Relaxed structures: MoP2

The amount of As in MoP2 was varied, by putting it in place of one P atom (5-fold site) in cells of 36, 24 and 12 atoms. In each cell the atoms and the lattice relaxed.

As substituting for P (5-fold site) in MoP2 (Cmc21), 4.17% As, relaxed in r2SCAN:
36
Lattice="-4.7488 -5.6106 -5.018 4.7488 5.6103 -5.0175 4.7488 -5.6106 -5.018" pbc="T T T"
P 3.164 -6.373 -13.149
Mo 4.731 -4.537 -12.534
P 1.583 -2.247 -11.567
P 4.754 -2.243 -11.565
P 3.158 -4.837 -10.636
Mo 3.184 -1.053 -10.064
Mo 1.583 -6.658 -10.043
Mo 6.332 -1.042 -10.035
P -0.002 -3.367 -9.055
P 3.167 -3.367 -9.055
P 1.583 -8.975 -9.049
P 6.332 -3.358 -9.045
P 0.001 -6.38 -8.131
P 3.165 -6.38 -8.131
As 1.583 -0.819 -8.096
P 4.751 -0.762 -8.131
Mo -1.58 -4.557 -7.53
Mo 1.583 -4.568 -7.523
Mo 4.746 -4.557 -7.53
Mo 3.184 1.073 -7.516
Mo 6.332 1.053 -7.532
P -1.582 -2.24 -6.548
P 4.748 -2.24 -6.548
P 3.161 3.368 -6.547
P 1.583 -2.326 -6.441
P -3.166 -4.842 -5.618
P -0.005 -4.841 -5.616
P 3.171 -4.841 -5.616
P 1.583 0.78 -5.611
P 4.757 0.774 -5.618
Mo -0.004 -1.048 -5.01
Mo 3.17 -1.048 -5.01
Mo 4.731 4.557 -5.046
P -0.004 -3.36 -4.031
P 3.17 -3.36 -4.031
P 1.583 -0.763 -3.103

As substituting for P (5-fold site) in MoP2 (Cmc21), 4.17% As, relaxed in PBEsol:
36
Lattice="-4.6911 -5.5846 -4.9715 4.6911 5.5806 -4.9669 4.6911 -5.5846 -4.9715" pbc="T T T"
P 3.126 -6.356 -13.027
Mo 4.675 -4.521 -12.42
P 1.564 -2.271 -11.449
P 4.697 -2.266 -11.447
P 3.119 -4.806 -10.536
Mo 1.564 -6.627 -9.956
Mo 3.144 -1.051 -9.975
Mo 6.255 -1.039 -9.947
P 1.564 -8.904 -8.959
P -0.002 -3.324 -8.962
P 3.129 -3.324 -8.962
P 6.255 -3.313 -8.951
P 0.001 -6.362 -8.056
P 3.126 -6.362 -8.056
P 4.692 -0.771 -8.055
As 1.564 -0.835 -8.012
Mo 1.564 -4.55 -7.459
Mo -1.561 -4.538 -7.465
Mo 4.689 -4.538 -7.465
Mo 6.255 1.044 -7.466
Mo 3.143 1.063 -7.449
P -1.563 -2.261 -6.479
P 4.69 -2.261 -6.479
P 3.121 3.319 -6.476
P 1.564 -2.353 -6.362
P -3.127 -4.81 -5.566
P -0.006 -4.808 -5.564
P 3.133 -4.808 -5.564
P 1.564 0.787 -5.556
P 4.699 0.779 -5.564
Mo -0.003 -1.042 -4.97
Mo 3.131 -1.042 -4.97
Mo 4.674 4.533 -5.003
P -0.005 -3.314 -3.986
P 3.132 -3.314 -3.986
P 1.564 -0.771 -3.074

As substituting for P (5-fold site) in MoP2 (Cmc21), 4.17% As, relaxed in HSE06:
36
Lattice="-4.7018 -5.5767 -4.976 4.7018 5.5737 -4.9727 4.7018 -5.5767 -4.976" pbc="T T T"
P 3.133 -6.339 -13.04
Mo 4.686 -4.514 -12.428
P 1.567 -2.248 -11.465
P 4.707 -2.243 -11.462
P 3.126 -4.806 -10.547
Mo 1.567 -6.619 -9.961
Mo 3.15 -1.049 -9.98
Mo 6.269 -1.037 -9.951
P 1.567 -8.909 -8.97
P -0.001 -3.337 -8.974
P 3.136 -3.337 -8.974
P 6.269 -3.326 -8.964
P 0.001 -6.345 -8.064
P 3.133 -6.345 -8.064
P 4.704 -0.762 -8.063
As 1.567 -0.822 -8.025
Mo -1.565 -4.531 -7.468
Mo 1.567 -4.542 -7.461
Mo 4.699 -4.531 -7.468
Mo 6.269 1.043 -7.469
Mo 3.15 1.063 -7.452
P -1.566 -2.239 -6.489
P 4.7 -2.239 -6.489
P 3.129 3.333 -6.486
P 1.567 -2.326 -6.381
P -3.135 -4.81 -5.573
P -0.006 -4.808 -5.569
P 3.14 -4.808 -5.569
P 1.567 0.778 -5.564
P 4.71 0.771 -5.571
Mo -0.003 -1.042 -4.97
Mo 3.138 -1.042 -4.97
Mo 4.686 4.528 -5.004
P -0.005 -3.328 -3.993
P 3.139 -3.328 -3.993
P 1.567 -0.762 -3.078

As substituting for P (5-fold site) in MoP2 (Cmc21), 6.25% As, relaxed in r2SCAN:
24
Lattice="-4.756 -5.6163 -0.0008 -1.5849 5.6153 -5.0209 1.585 -5.6167 -5.0225" pbc="T T T"
P -3.164 -3.37 -9.051
As -3.17 -6.435 -8.108
P -1.589 -0.762 -8.143
Mo -4.774 -4.538 -7.528
Mo -1.564 -4.539 -7.524
P -4.759 -2.246 -6.553
P -1.573 -2.238 -6.561
P -3.171 -7.943 -6.45
P -3.171 -4.84 -5.624
P -0.004 -4.839 -5.62
P -4.748 0.763 -5.617
P -1.588 0.778 -5.628
Mo -3.149 -1.055 -5.053
Mo -1.605 4.565 -5.051
Mo -1.585 -6.668 -5.016
Mo -0.001 -1.047 -5.016
P -3.167 -3.371 -4.041
P -0.01 -3.362 -4.033
P -1.587 2.249 -4.044
P -3.172 -6.382 -3.109
P -1.582 -0.764 -3.121
Mo -4.755 -4.57 -2.508
Mo -1.59 -4.561 -2.514
P -1.594 -2.241 -1.538

As substituting for P (5-fold site) in MoP2 (Cmc21), 6.25% As, relaxed in PBEsol:
24
Lattice="-4.6972 -5.5881 -0.0019 -1.5652 5.5859 -4.9728 1.5656 -5.5896 -4.9771" pbc="T T T"
P -3.124 -3.325 -8.961
P -1.568 -0.769 -8.069
As -3.13 -6.42 -8.028
Mo -4.713 -4.519 -7.467
Mo -1.546 -4.519 -7.463
P -4.7 -2.265 -6.485
P -1.553 -2.257 -6.493
P -3.133 -7.94 -6.375
P -3.131 -4.805 -5.575
P -0.004 -4.806 -5.568
P -4.689 0.768 -5.564
P -1.568 0.784 -5.576
Mo -1.566 -6.633 -4.979
Mo -3.111 -1.049 -5.012
Mo -0.001 -1.04 -4.977
Mo -1.584 4.543 -5.01
P -3.127 -3.325 -3.998
P -0.01 -3.314 -3.989
P -1.567 2.267 -4
P -3.133 -6.361 -3.082
P -1.563 -0.771 -3.093
Mo -4.697 -4.549 -2.493
Mo -1.57 -4.54 -2.498
P -1.575 -2.26 -1.517

As substituting for P (5-fold site) in MoP2 (Cmc21), 6.25% As, relaxed in HSE06:
24
Lattice="-4.707 -5.5788 -0.0006 -1.5685 5.5778 -4.982 1.5693 -5.5796 -4.9843" pbc="T T T"
P -3.13 -3.335 -8.978
P -1.571 -0.758 -8.082
As -3.136 -6.398 -8.043
Mo -4.722 -4.512 -7.474
Mo -1.549 -4.512 -7.47
P -4.709 -2.242 -6.499
P -1.557 -2.234 -6.507
P -3.138 -7.902 -6.394
P -3.138 -4.804 -5.582
P -0.002 -4.805 -5.578
P -4.7 0.761 -5.575
P -1.572 0.775 -5.586
Mo -1.568 -6.62 -4.981
Mo -3.119 -1.045 -5.015
Mo -0.001 -1.037 -4.981
Mo -1.586 4.537 -5.013
P -3.134 -3.336 -4.007
P -0.01 -3.328 -3.999
P -1.57 2.245 -4.009
P -3.139 -6.343 -3.086
P -1.565 -0.761 -3.098
Mo -4.705 -4.542 -2.492
Mo -1.574 -4.533 -2.498
P -1.578 -2.237 -1.522

As substituting for P (5-fold site) in MoP2 (Cmc21), 12.5% As, relaxed in r2SCAN:
12
Lattice="1.5904 -5.632 -0.0023 3.1805 0.002 5.0408 -3.1814 0.0019 5.0413" pbc="T T T"
Mo 1.572 -4.557 2.533
P 1.585 -2.326 3.593
P -0.01 -4.855 4.439
P 3.189 -4.851 4.431
Mo 3.166 -1.052 5.013
Mo 0.014 -1.05 5.016
P -0.004 -3.378 6.03
P 3.184 -3.373 6.022
P 1.589 -0.744 6.945
As -1.589 -0.813 6.978
Mo 1.608 -4.538 7.56
P 1.594 -2.228 8.528

As substituting for P (5-fold site) in MoP2 (Cmc21), 12.5% As, relaxed in PBEsol:
12
Lattice="1.5711 -5.6052 -0.0041 3.1414 0.0035 4.9925 -3.1421 0.0037 4.9929" pbc="T T T"
Mo 1.554 -4.535 2.499
P 1.566 -2.349 3.575
P -0.01 -4.821 4.393
P 3.151 -4.814 4.386
Mo 0.013 -1.041 4.96
Mo 3.128 -1.044 4.958
P -0.004 -3.33 5.975
P 3.145 -3.324 5.969
As -1.569 -0.822 6.917
P 1.569 -0.747 6.874
Mo 1.587 -4.514 7.478
P 1.574 -2.243 8.451

As substituting for P (5-fold site) in MoP2 (Cmc21), 12.5% As, relaxed in HSE06:
12
Lattice="1.573 -5.5969 -0.0031 3.1468 0.003 5.0021 -3.1474 0.0024 5.0024" pbc="T T T"
Mo 1.556 -4.53 2.509
P 1.569 -2.323 3.571
P -0.01 -4.822 4.402
P 3.155 -4.817 4.395
Mo 0.013 -1.041 4.976
Mo 3.135 -1.043 4.973
P -0.005 -3.344 5.985
P 3.151 -3.339 5.979
As -1.572 -0.812 6.926
P 1.572 -0.739 6.889
Mo 1.588 -4.511 7.497
P 1.577 -2.223 8.465
